Relaxed structures: AgC2N3

A uniaxial stress strained AgC2N3 along [1-100]. Positive strain is tensile. The atoms and the rest of the lattice relaxed, so that the only stress is the imposed one.

AgC2N3 (P3121), relaxed in r2SCAN+D4:
{"group": "P3_121", "cell": {"a": 3.453, "c": 23.776}, "sites": [["Ag", "3a", 0, 0.3236, "2/3"], ["C", "6c", 0.0719, 0.4981, 0.214], ["N", "3b", 0, 0.2967, "1/6"], ["N", "6c", 0.1379, 0.6375, 0.2598]]}

AgC2N3 (P3121), +1% uniaxial strain along [1-100], relaxed in r2SCAN (doubtful: two programs disagree under PBEsol):
{"group": "C2", "cell": {"a": 6.176, "b": 3.514, "c": 23.804, "beta": 90.71}, "sites": [["Ag", "2a", 0, 0.697, 0], ["Ag", "4c", 0.161, 0.1513, 0.3335], ["C", "4c", 0.0354, 0.5098, 0.4527], ["C", "4c", 0.2147, 0.2953, 0.786], ["C", "4c", 0.2482, 0.6945, 0.1192], ["N", "2b", 0, 0.6716, 0.5], ["N", "4c", 0.0679, 0.4062, 0.407], ["N", "4c", 0.1525, 0.1644, 0.8334], ["N", "4c", 0.179, 0.7003, 0.0733], ["N", "4c", 0.2497, 0.3939, 0.7402]]}

AgC2N3 (P3121), +2% uniaxial strain along [1-100], relaxed in r2SCAN (doubtful: two programs disagree under PBEsol):
{"group": "C2", "cell": {"a": 6.238, "b": 3.499, "c": 23.763, "beta": 91.34}, "sites": [["Ag", "2a", 0, 0.7033, 0], ["Ag", "4c", 0.1656, 0.1477, 0.3336], ["C", "4c", 0.0358, 0.5002, 0.4527], ["C", "4c", 0.2073, 0.299, 0.7859], ["C", "4c", 0.2464, 0.2001, 0.881], ["N", "2b", 0, 0.6622, 0.5], ["N", "4c", 0.0684, 0.3971, 0.407], ["N", "4c", 0.1463, 0.1696, 0.8335], ["N", "4c", 0.1832, 0.7069, 0.073], ["N", "4c", 0.2413, 0.3966, 0.74]]}

AgC2N3 (P3121), +2% uniaxial strain along [1-100], relaxed in PBEsol (doubtful: two programs disagree under PBEsol):
{"group": "C2", "cell": {"a": 6.198, "b": 3.485, "c": 24.48, "beta": 90.38}, "sites": [["Ag", "2a", 0, 0.7398, 0], ["Ag", "4c", 0.132, 0.1307, 0.3334], ["C", "4c", 0.0356, 0.4171, 0.4535], ["C", "4c", 0.1919, 0.738, 0.1201], ["C", "4c", 0.2278, 0.8442, 0.2133], ["N", "2b", 0, 0.5739, 0.5], ["N", "4c", 0.0702, 0.3163, 0.4087], ["N", "4c", 0.1248, 0.738, 0.0753], ["N", "4c", 0.1953, 0.9469, 0.2581], ["N", "4c", 0.2135, 0.212, 0.8332]]}

AgC2N3 (P3121), +3% uniaxial strain along [1-100], relaxed in r2SCAN (doubtful: two programs disagree under PBEsol):
{"group": "C2", "cell": {"a": 6.3, "b": 3.481, "c": 23.755, "beta": 91.95}, "sites": [["Ag", "2a", 0, 0.7255, 0], ["Ag", "4c", 0.1656, 0.1389, 0.3338], ["C", "4c", 0.0342, 0.4866, 0.4527], ["C", "4c", 0.2046, 0.2989, 0.7857], ["C", "4c", 0.2441, 0.2118, 0.8811], ["N", "2b", 0, 0.649, 0.5], ["N", "4c", 0.0651, 0.3834, 0.407], ["N", "4c", 0.1452, 0.1714, 0.8334], ["N", "4c", 0.1861, 0.728, 0.0728], ["N", "4c", 0.2379, 0.3937, 0.7398]]}

AgC2N3 (P3121), +3% uniaxial strain along [1-100], relaxed in PBEsol (doubtful: two programs disagree under PBEsol):
{"group": "C2", "cell": {"a": 6.259, "b": 3.48, "c": 24.456, "beta": 90.54}, "sites": [["Ag", "2a", 0, 0.7376, 0], ["Ag", "4c", 0.1327, 0.1312, 0.3334], ["C", "4c", 0.0356, 0.418, 0.4535], ["C", "4c", 0.193, 0.7372, 0.1201], ["C", "4c", 0.229, 0.8444, 0.2133], ["N", "2b", 0, 0.5749, 0.5], ["N", "4c", 0.0701, 0.3171, 0.4087], ["N", "4c", 0.1259, 0.7362, 0.0752], ["N", "4c", 0.1966, 0.9471, 0.2581], ["N", "4c", 0.2127, 0.2125, 0.8332]]}

AgC2N3 (P3121), +3% uniaxial strain along [1-100], relaxed in r2SCAN+D4:
{"group": "C2", "cell": {"a": 6.161, "b": 3.409, "c": 23.629, "beta": 91.76}, "sites": [["Ag", "2a", 0, 0.6966, 0], ["Ag", "4c", 0.1792, 0.1531, 0.3337], ["C", "4c", 0.0392, 0.5123, 0.4527], ["C", "4c", 0.1896, 0.2928, 0.786], ["C", "4c", 0.2325, 0.1923, 0.8814], ["N", "2b", 0, 0.6776, 0.5], ["N", "4c", 0.075, 0.4081, 0.407], ["N", "4c", 0.13, 0.1575, 0.8336], ["N", "4c", 0.1951, 0.7023, 0.0724], ["N", "4c", 0.2222, 0.3946, 0.7399]]}

AgC2N3 (P3121), +3% uniaxial strain along [1-100], other dimensions held, relaxed in r2SCAN (doubtful: two programs disagree under PBEsol):
{"group": "C2", "cell": {"a": 6.298, "b": 3.531, "c": 23.853, "beta": 90.0}, "sites": [["Ag", "2a", 0, 0.7178, 0], ["Ag", "4c", 0.1534, 0.1444, 0.3329], ["C", "4c", 0.0333, 0.4976, 0.4526], ["C", "4c", 0.2249, 0.2951, 0.7869], ["C", "4c", 0.2419, 0.7043, 0.1183], ["N", "2b", 0, 0.6587, 0.5], ["N", "4c", 0.0638, 0.3941, 0.4069], ["N", "4c", 0.1644, 0.163, 0.8344], ["N", "4c", 0.1768, 0.7199, 0.0725], ["N", "4c", 0.2403, 0.8932, 0.2589]]}

AgC2N3 (P3121), +3% uniaxial strain along [1-100], other dimensions held, relaxed in PBEsol (doubtful: two programs disagree under PBEsol):
{"group": "C2", "cell": {"a": 6.259, "b": 3.508, "c": 24.516, "beta": 90.0}, "sites": [["Ag", "2a", 0, 0.7498, 0], ["Ag", "4c", 0.1295, 0.1271, 0.3332], ["C", "4c", 0.0352, 0.409, 0.4535], ["C", "4c", 0.1886, 0.744, 0.1198], ["C", "4c", 0.2232, 0.8454, 0.2129], ["N", "2b", 0, 0.5643, 0.5], ["N", "4c", 0.0693, 0.309, 0.4087], ["N", "4c", 0.1232, 0.7475, 0.075], ["N", "4c", 0.1911, 0.9469, 0.2577], ["N", "4c", 0.2192, 0.2141, 0.8336]]}
